Crystal record: ZnCdC2N4 (P-3m1)

ZnCdC2N4 was derived from CdCN2 (R-3m) by making a 3 + 3 superlattice of Cd and Zn (0001) planes.

VASP relaxed the cell in r2SCAN, with PBE PAW potentials (C, N, Zn, Cd), a 520 eV cutoff, Gaussian smearing of 0.02 eV. That geometry also served for the hybrid HSE06 (our DFT code). A copy was also relaxed with PBEsol (VASP).

Computing times, on virtual CPUs of a shared AMD EPYC server
Method | k-points | One run
r2SCAN (VASP) | 7×7×1 | not given
PBEsol (VASP) | 7×7×1 | not given
HSE06 (our DFT code) | 4×4×1 | 53 s on 2 CPUs
HSE03 (our DFT code) | 4×4×1 | 50 s on 2 CPUs
One run is the wall time to compute the 24-atom cell from scratch, at fixed geometry with those k-points, plus any analysis of its bands, orbitals and charges, which differs between methods.

The formation energy's elemental references include diamond-cubic C. Optical values are for the mean permittivity over polarisations, from direct transitions, broadened by 0.1 eV or more, and lack excitons, local fields and phonons. They have a k-mesh of their own (10×10×2), which can leave them a few per cent off. For HSE06 they come from the transitions of r2SCAN, all moved by the difference between the direct gaps, which can jump by a few tenths of an eV where that gap changes its k-point or its bands. The onset of absorption is not the band gap. In tests on known crystals, it was typically 23% too low in PBEsol and 8% too low in r2SCAN, but 9% too high with the hybrid HSE06.

data_ZnCdC2N4
_symmetry_space_group_name_H-M 'P-3m1'
_symmetry_Int_Tables_number 164
_cell_length_a 3.391
_cell_length_b 3.391
_cell_length_c 28.781
_cell_angle_alpha 90
_cell_angle_beta 90
_cell_angle_gamma 120
loop_
_atom_site_label
_atom_site_fract_x
_atom_site_fract_y
_atom_site_fract_z
C1 0.3333 0.6667 0.0798
C2 0.6667 0.3333 0.4131
C3 0 0 0.2393
N1 0.3333 0.6667 0.1226
N2 0.6667 0.3333 0.3705
N3 0 0 0.1965
N4 0 0 0.2819
N5 0.3333 0.6667 0.037
N6 0.6667 0.3333 0.4557
Zn1 0.6667 0.3333 0.1596
Cd1 0.3333 0.6667 0.3262
Zn2 0 0 0
Cd2 0 0 0.5

Property | Method and value
Band gap (eV) | r2SCAN gives 2.67, HSE06 gives 3.51, PBEsol gives 2.13
Formation energy (eV/atom) | r2SCAN gives −0.084, PBEsol gives 0.019
Volume per atom (Å³) | r2SCAN gives 11.94, PBEsol gives 11.79
Onset of strong absorption (10 per μm), in eV | r2SCAN gives 4.40, HSE06 gives 5.21, PBEsol gives 3.89

In r2SCAN the gap is direct in this ordered cell; the valence edge is mainly N p; the conduction edge is mainly C p, Cd s and Zn s.

At 0 K, PBEsol finds a vibration that is very soft or unstable, though rVV10 in our DFT code finds no imaginary vibration at the zone centre.